Relaxed structures: InCoO3

In InCoO3, one Co atom in 6 was replaced by Mg or Zn. All runs used one cell of 30 atoms, in which the atoms and the lattice relaxed.

Mg substituting for Co in InCoO3 (P63/mmc), 1 in 6, spin-polarized, relaxed in PBE (VASP):
{"group": "P-62m", "cell": {"a": 5.785, "c": 12.014}, "sites": [["Co", "2d", "1/3", "2/3", 0.5], ["Co", "3f", 0, 0.6602, 0], ["In", "6i", 0, 0.3316, 0.2487], ["Mg", "1b", 0, 0, 0.5], ["O", "2e", 0, 0, 0.3338], ["O", "3f", 0, 0.3299, 0], ["O", "3g", 0, 0.3624, 0.5], ["O", "4h", "1/3", "2/3", 0.3387], ["O", "6i", 0, 0.6624, 0.1596]]}

Zn substituting for Co in InCoO3 (P63/mmc), 1 in 6, spin-polarized, relaxed in PBE (VASP):
{"group": "P-62m", "cell": {"a": 5.802, "c": 11.951}, "sites": [["Co", "2d", "1/3", "2/3", 0.5], ["Co", "3f", 0, 0.6631, 0], ["In", "6i", 0, 0.3328, 0.249], ["O", "2e", 0, 0, 0.3355], ["O", "3f", 0, 0.3317, 0], ["O", "3g", 0, 0.3679, 0.5], ["O", "4h", "1/3", "2/3", 0.3386], ["O", "6i", 0, 0.6646, 0.1604], ["Zn", "1b", 0, 0, 0.5]]}
